Ta2AsP (Amm2)

This crystal was built from TaAs (I41md) by relaxing it anew from the NiAs type structure, then replacing 50% of the As by P in an ordered pattern.

The geometry is from PBEsol (VASP, 450 eV cutoff) under symmetry constraints. Values from the machine-learned potential PET-OMAD-S follow a separate relaxation.

Computing times, on virtual CPUs of a shared server
Method | k-points | One run
PBEsol (VASP) | 7×7×5 | 2.7 min on 2 CPUs
PET-OMAD-S | n/a | 1.2 s on 1 CPU
One run is the wall time to compute the 12-atom cell from scratch, at fixed geometry with those k-points, plus any analysis of its bands, orbitals and charges, which differs between methods.

The density of states is a broadened average over interpolated bands, and can be 20% or more from the value at the Fermi level itself. The formation energy's elemental references include orthorhombic P. The k-mesh alone can make changes of about 3% in the density of states, so its trend here is hardly resolved.

The crystal is orthorhombic (Amm2). Its primitive cell in POSCAR format:
Ta2AsP
1.0
4.9646 2.8663 0
-0.0037 -5.7262 0
0 0 -6.8407
Ta As P
6 3 3
Direct
0.9908 0.0004 0.9959
0.3522 0.6667 0.9958
0.6571 0.3329 0.9959
0.9908 0.0004 0.5041
0.3522 0.6667 0.5042
0.6571 0.3329 0.5041
0.0059 0.6667 0.75
0.3276 0.9942 0.25
0.0001 0.3392 0.25
0.3283 0.3285 0.75
0.6665 0.0048 0.75
0.6713 0.6667 0.25

Property | PBEsol | PET-OMAD-S
Formation energy (eV/atom) | −0.718 | −0.693
Volume per atom (Å³) | 16.20 | 16.27
Bulk modulus (GPa) | n/a | 182
Density of states within 0.4 eV of E_F (states/eV per atom) | 0.34 | n/a

It has no band gap in PBEsol, and the states at the Fermi level are mainly Ta d.

At 0 K, PET-OMAD-S finds no imaginary vibration at the zone centre. Its PBEsol energy of mixing from TaAs and TaP in the P63/mmc structure is +6 meV/atom.